Relaxed structures: AuCuF6

Films of AuCuF6 were cut with (010) or (110) faces. Each has the bulk's composition, and bare surfaces. Indices refer to the conventional cell of the ordered crystal (P21/c). The in-plane lattice was held at the bulk's, and all atoms relaxed.

The (110) surface of AuCuF6 (P21/c), 8.6 Å film, relaxed in PBEsol:
40
Lattice="9.3825 -0.0006 0 -3.078 7.0505 0 0 0 20.9746" pbc="T T F"
F 3.07 1 6.025
F 0.785 2.462 6.511
Au 1.417 0.58 6.835
F -1.023 5.735 6.952
F 5.708 3.02 7.102
Cu 0.024 4.089 7.217
F 8.976 0.207 7.511
F 3.912 5.615 7.51
F -1.271 3.23 8.284
F 1.269 4.576 8.567
F 6.521 0.993 8.703
Cu 4.727 6.408 8.827
Au 6.243 2.913 8.912
F 2.09 1.336 9.03
F 6.055 4.855 9.121
F 4.337 2.622 9.468
F 3.485 5.674 10.023
F 0.942 6.889 10.015
F 8.723 0.347 10.157
Cu 3.078 1.542 10.487
Au 1.539 5.068 10.487
F 6.815 2.737 10.818
F 2.135 3.246 10.959
F -0.408 4.461 10.951
F 1.818 0.463 11.507
F 4.065 1.749 11.944
F 6.405 5.28 11.853
Au 9.295 0.171 12.062
Cu 7.733 3.727 12.147
F -0.366 2.092 12.272
F 1.808 5.559 12.408
F 4.348 6.905 12.69
F 6.561 2.877 13.464
F -0.835 4.52 13.465
Cu 3.053 6.046 13.758
F 0.447 0.065 13.872
F 4.1 4.401 14.022
Au 4.738 2.505 14.139
F 5.37 0.623 14.464
F 3.086 2.085 14.95

The (110) surface of AuCuF6 (P21/c), 8.6 Å film, relaxed in r2SCAN:
40
Lattice="9.3677 0.0037 0 -3.07 7.0471 0 0 0 20.9746" pbc="T T F"
F 3.188 0.799 6.174
F 0.893 2.289 6.578
Au 1.496 0.405 6.902
F 5.763 3.029 7.121
F -0.946 5.567 7.071
Cu 0.124 3.903 7.311
F 8.99 0.093 7.528
F 4.027 5.476 7.629
F -1.214 3.072 8.292
F 1.44 4.452 8.623
F 6.385 0.961 8.694
Au 6.255 2.863 8.934
Cu 4.825 6.392 8.854
F 2.014 1.471 9.102
F 6.241 4.782 9.163
F 4.311 2.637 9.494
F 0.87 6.795 9.867
F 8.745 0.443 10.115
F 3.704 5.741 10.063
Cu 3.073 1.543 10.487
Au 1.538 5.067 10.487
F 6.769 2.648 10.859
F -0.627 4.393 10.912
F 2.207 3.339 11.108
F 1.836 0.45 11.481
F 6.204 5.355 11.812
F 4.132 1.615 11.873
Au 9.259 0.228 12.041
Cu 7.619 3.746 12.121
F -0.239 2.126 12.281
F 1.636 5.682 12.351
F 7.361 0.014 12.683
F -0.95 4.658 13.346
F 6.525 2.998 13.446
Cu 2.953 6.231 13.664
F 0.383 0.058 13.853
F 4.023 4.567 13.903
Au 4.651 2.682 14.073
F 5.254 0.798 14.396
F 2.958 2.288 14.801
